Relaxed structures: Hf2N2ClBr

Sheets with different numbers of (0001) layers were taken from layered Hf2N2ClBr, stacked as in the bulk. Each sheet stands free in vacuum, and its atoms and in-plane lattice relaxed.

A sheet of Hf2N2ClBr (R3m), 1 layer, relaxed in PBE+D3(BJ) (VASP):
6
Lattice="3.5823 0 0 -1.7911 3.1024 0 0 0 19.3651" pbc="T T F"
Cl 0 2.068 6.493
Hf 0 0 8.295
N 1.791 1.034 8.733
N 0 0 10.453
Hf 1.791 1.034 10.888
Br 0 2.068 12.876

A sheet of Hf2N2ClBr (R3m), 2 layers, relaxed in PBE+D3(BJ) (VASP):
12
Lattice="3.5822 0 0 -1.7911 3.1023 0 0 0 28.8241" pbc="T T F"
Cl 0 2.068 6.484
Hf 0 0 8.287
N 1.791 1.034 8.724
N 0 0 10.443
Hf 1.791 1.034 10.879
Br 0 2.068 12.86
Cl 0 0 15.969
Hf 1.791 1.034 17.764
N 0 2.068 18.201
N 1.791 1.034 19.92
Hf 0 2.068 20.355
Br 0 0 22.343

A sheet of Hf2N2ClBr (R3m), 3 layers, relaxed in PBE+D3(BJ) (VASP):
18
Lattice="3.5823 0 0 -1.7911 3.1023 0 0 0 38.2832" pbc="T T F"
Cl 0 2.068 6.488
Hf 0 0 8.291
N 1.791 1.034 8.728
N 0 0 10.447
Hf 1.791 1.034 10.883
Br 0 2.068 12.863
Cl 0 0 15.962
Hf 1.791 1.034 17.756
N 0 2.068 18.193
N 1.791 1.034 19.911
Hf 0 2.068 20.346
Br 0 0 22.326
Cl 1.791 1.034 25.425
Hf 0 2.068 27.219
N 0 0 27.656
N 0 2.068 29.375
Hf 0 0 29.81
Br 1.791 1.034 31.797
